Relaxed structures: Cs2ZrBr5I

One point defect at a time was put into Cs2ZrBr5I: I vacancy; Li interstitial. The perfect cell has 36 atoms. Its lattice was held, and the atoms relaxed.

Cs2ZrBr5I (I4mm), relaxed in PBEsol:
{"group": "I4mm", "cell": {"a": 7.754, "c": 10.936}, "sites": [["Br", "2a", 0, 0, 0.9916], ["Br", "8c", 0.2385, 0.2385, 0.7484], ["Cs", "4b", 0, 0.5, 0], ["I", "2a", 0, 0, 0.4905], ["Zr", "2a", 0, 0, 0.7529]]}

Cs2ZrBr5I (I4mm), relaxed in r2SCAN+rVV10:
{"group": "I4mm", "cell": {"a": 7.751, "c": 10.938}, "sites": [["Br", "2a", 0, 0, 0.9932], ["Br", "8c", 0.2399, 0.2399, 0.7483], ["Cs", "4b", 0, 0.5, 0.4998], ["I", "2a", 0, 0, 0.4898], ["Zr", "2a", 0, 0, 0.7529]]}

A neutral I vacancy in Cs2ZrBr5I (I4mm), 36-atom cell, spin-polarized, relaxed in r2SCAN:
{"group": "I4mm", "cell": {"a": 11.18, "c": 22.299}, "sites": [["Br", "2a", 0, 0, 0.0049], ["Br", "2a", 0, 0, 0.4956], ["Br", "4b", 0, 0.5, 0.2545], ["Br", "8d", 0, 0.229, 0.637], ["Br", "8d", 0, 0.2364, 0.1252], ["Br", "8d", 0, 0.2624, 0.8717], ["Br", "8d", 0, 0.2642, 0.376], ["Cs", "8c", 0.2437, 0.2437, 0.0004], ["Cs", "8c", 0.2456, 0.2456, 0.2503], ["I", "2a", 0, 0, 0.2538], ["I", "4b", 0, 0.5, 0.0027], ["Zr", "2a", 0, 0, 0.124], ["Zr", "2a", 0, 0, 0.6088], ["Zr", "4b", 0, 0.5, 0.3722]]}

A neutral I vacancy in Cs2ZrBr5I (I4mm), 36-atom cell, spin-polarized, relaxed in PBEsol:
{"group": "I4mm", "cell": {"a": 10.966, "c": 21.873}, "sites": [["Br", "2a", 0, 0, 0.0033], ["Br", "2a", 0, 0, 0.4957], ["Br", "4b", 0, 0.5, 0.2531], ["Br", "8d", 0, 0.2298, 0.637], ["Br", "8d", 0, 0.2396, 0.1254], ["Br", "8d", 0, 0.2593, 0.8711], ["Br", "8d", 0, 0.261, 0.377], ["Cs", "8c", 0.2395, 0.2395, 0.9977], ["Cs", "8c", 0.2435, 0.2435, 0.2517], ["I", "2a", 0, 0, 0.2556], ["I", "4b", 0, 0.5, 0.0044], ["Zr", "2a", 0, 0, 0.1244], ["Zr", "2a", 0, 0, 0.6096], ["Zr", "4b", 0, 0.5, 0.3726]]}

A neutral I vacancy in Cs2ZrBr5I (I4mm), 36-atom cell, spin-polarized, relaxed in r2SCAN+rVV10:
{"group": "I4mm", "cell": {"a": 10.961, "c": 21.875}, "sites": [["Br", "2a", 0, 0, 0.0031], ["Br", "2a", 0, 0, 0.4928], ["Br", "4b", 0, 0.5, 0.2525], ["Br", "8d", 0, 0.2334, 0.6355], ["Br", "8d", 0, 0.2407, 0.126], ["Br", "8d", 0, 0.2578, 0.8716], ["Br", "8d", 0, 0.2602, 0.3767], ["Cs", "8c", 0.2445, 0.2445, 0.0007], ["Cs", "8c", 0.2467, 0.2467, 0.2507], ["I", "2a", 0, 0, 0.256], ["I", "4b", 0, 0.5, 0.0047], ["Zr", "2a", 0, 0, 0.1243], ["Zr", "2a", 0, 0, 0.6078], ["Zr", "4b", 0, 0.5, 0.3723]]}

A neutral Li interstitial in Cs2ZrBr5I (I4mm), 36-atom cell, spin-polarized, relaxed in r2SCAN:
37
Lattice="7.9055 -7.9055 0 -7.9055 -7.9055 0 0 -7.9055 -11.1497" pbc="T T T"
Cs -0.005 -19.729 -11.099
Cs -3.914 -15.811 -11.107
Cs 3.92 -15.811 -11.091
Cs -0.005 -11.893 -11.099
Br -0.01 -7.906 -11.116
Li 0.146 -7.906 -8.494
Br -2.097 -17.892 -8.313
Br 2.081 -17.908 -8.309
Br -5.874 -13.779 -8.316
Br 5.862 -13.768 -8.311
Br -2.097 -13.73 -8.313
Br 2.081 -13.714 -8.309
Zr -3.948 -11.854 -8.283
Zr 3.958 -11.862 -8.283
Br -2.044 -9.949 -8.311
Br 2.031 -9.938 -8.316
I -0.004 -15.811 -5.561
Br -3.958 -11.865 -5.635
Br 3.947 -11.852 -5.635
I -0.015 -7.906 -5.585
Cs -0.005 -11.879 -5.48
Cs -3.979 -7.906 -5.483
Cs 3.968 -7.906 -5.477
Cs -0.005 -3.932 -5.48
Zr -0.004 -15.811 -2.697
Br -1.865 -13.949 -2.682
Br 1.858 -13.949 -2.682
Br -6.047 -9.767 -2.682
Br -1.863 -9.767 -2.731
Br 1.86 -9.767 -2.737
Br 6.04 -9.768 -2.682
Br -1.863 -6.044 -2.731
Br 1.86 -6.044 -2.737
Zr 0 -7.906 -2.639
I -3.959 -11.857 -0.019
I 3.947 -11.859 -0.019
Br 0.002 -7.906 -0.028
